Relaxed structures: SnGe4

In SnGe4, one Sn atom in 6 (site 1 of 2) was replaced by P or Sb. All runs used one cell of 30 atoms, in which the atoms and the lattice relaxed.

SnGe4 (Cm), relaxed in PBE (GPAW):
{"group": "Cm", "cell": {"a": 7.309, "b": 4.218, "c": 17.3, "beta": 98.14}, "sites": [["Ge", "2a", 0.0467, 0.5, 0.6408], ["Ge", "2a", 0.1498, 0, 0.4497], ["Ge", "2a", 0.1983, 0, 0.5958], ["Ge", "2a", 0.2536, 0.5, 0.2593], ["Ge", "2a", 0.3016, 0.5, 0.4049], ["Ge", "2a", 0.3481, 0, 0.0451], ["Ge", "2a", 0.452, 0.5, 0.8548], ["Ge", "2a", 0.4997, 0.5, 0.0003], ["Sn", "2a", 0.0994, 0.5, 0.7975], ["Sn", "2a", 0.4008, 0, 0.2018]]}

SnGe4 (Cm), relaxed in r2SCAN+rVV10 (VASP):
{"group": "Cm", "cell": {"a": 7.175, "b": 4.145, "c": 17.058, "beta": 98.03}, "sites": [["Ge", "2a", 0.0467, 0.5, 0.6407], ["Ge", "2a", 0.15, 0, 0.4499], ["Ge", "2a", 0.1983, 0, 0.5954], ["Ge", "2a", 0.2535, 0.5, 0.26], ["Ge", "2a", 0.3018, 0.5, 0.4048], ["Ge", "2a", 0.3483, 0, 0.0456], ["Ge", "2a", 0.4518, 0.5, 0.855], ["Ge", "2a", 0.4998, 0.5, 0.9997], ["Sn", "2a", 0.0991, 0.5, 0.797], ["Sn", "2a", 0.4008, 0, 0.202]]}

P substituting for Sn (site 1 of 2) in SnGe4 (Cm), 1 in 6, relaxed in PBE (GPAW):
30
Lattice="-6.2913 3.6203 0.0067 6.3018 3.6383 -0.0133 -2.0734 -1.1971 -17.0314" pbc="T T T"
Ge -2.07 -1.185 -16.982
Ge -4.155 2.426 -16.982
Ge 0.033 2.437 -16.992
Ge -4.153 4.851 -16.273
Ge 0.042 4.863 -16.279
Ge -2.055 1.231 -16.102
P -2.085 1.214 -13.574
Sn 2.111 1.223 -13.632
Sn 0.021 4.844 -13.632
Ge -0.12 0.086 -12.682
Ge -2.08 3.479 -12.682
Ge 2.258 3.721 -12.68
Ge -0.031 0.029 -10.177
Ge -2.084 3.585 -10.177
Ge 2.15 3.659 -10.175
Ge -4.202 2.434 -9.4
Ge 0.033 2.436 -9.393
Ge -2.076 6.029 -9.407
Ge -4.197 2.426 -6.894
Ge 0.026 2.432 -6.885
Ge -2.081 6.038 -6.901
Ge -2.09 1.211 -6.141
Ge -4.17 4.837 -6.103
Ge 0.021 4.855 -6.11
Sn -2.11 1.199 -3.444
Sn -4.169 4.825 -3.42
Sn 0.011 4.861 -3.427
Ge 2.092 3.625 -2.454
Ge 0.005 0.035 -2.443
Ge -2.061 3.613 -2.443

Sb substituting for Sn (site 1 of 2) in SnGe4 (Cm), 1 in 6, relaxed in PBE (GPAW) (doubtful):
30
Lattice="-6.34 3.6452 0.0062 6.3532 3.668 -0.0124 -2.0924 -1.2081 -17.1835" pbc="T T T"
Ge -2.078 1.236 -16.467
Ge -4.185 4.883 -16.431
Ge 0.04 4.9 -16.437
Sn 2.128 1.233 -13.758
Sn 0.022 4.879 -13.758
Sb -2.102 1.222 -13.72
Ge -6.302 3.639 -12.701
Ge -2.095 3.689 -12.707
Ge 2.121 3.66 -12.706
Ge -0.004 0.009 -10.205
Ge -2.103 3.644 -10.205
Ge 2.138 3.67 -10.203
Ge -4.221 2.441 -9.438
Ge 0.017 2.445 -9.441
Ge -2.092 6.09 -9.444
Ge -4.219 2.436 -6.931
Ge 0.019 2.446 -6.935
Ge -2.095 6.095 -6.937
Ge -2.099 1.223 -6.174
Ge -4.205 4.875 -6.164
Ge 0.024 4.887 -6.17
Sn -2.117 1.213 -3.481
Sn -4.214 4.868 -3.474
Sn 0.013 4.882 -3.481
Ge 0.007 0.012 -2.509
Ge -2.095 3.653 -2.509
Ge 2.125 3.662 -2.513
Ge -2.121 3.663 -0.016
Ge 2.142 3.672 -0.018
Ge 0.016 7.298 -0.022

Sb substituting for Sn (site 1 of 2) in SnGe4 (Cm), 1 in 6, relaxed in r2SCAN+rVV10 (VASP):
30
Lattice="-6.2384 3.5878 0.0069 6.2505 3.6087 -0.0137 -2.0555 -1.1867 -16.8571" pbc="T T T"
Ge -2.042 1.218 -16.151
Ge 2.118 1.223 -16.128
Ge 0.043 4.818 -16.128
Sn -4.139 4.799 -13.487
Sn 0.023 4.808 -13.493
Sb -2.067 1.203 -13.449
Ge -2.053 3.633 -12.454
Ge 2.081 3.598 -12.458
Ge -6.194 3.588 -12.447
Ge -0.005 0.012 -9.999
Ge -2.068 3.584 -9.999
Ge 2.104 3.611 -10.003
Ge -4.153 2.403 -9.27
Ge 0.023 2.41 -9.272
Ge -2.059 5.993 -9.277
Ge -4.151 2.4 -6.807
Ge 0.018 2.407 -6.808
Ge -2.06 5.996 -6.814
Ge -2.064 1.205 -6.072
Ge -4.137 4.799 -6.061
Ge 0.024 4.809 -6.068
Sn -2.08 1.196 -3.422
Sn -4.147 4.79 -3.414
Sn 0.011 4.805 -3.421
Ge 0.007 0.013 -2.456
Ge -2.061 3.594 -2.456
Ge 2.091 3.604 -2.465
Ge -2.085 3.604 -0.005
Ge 2.106 3.612 -0.015
Ge 0.015 7.184 -0.012
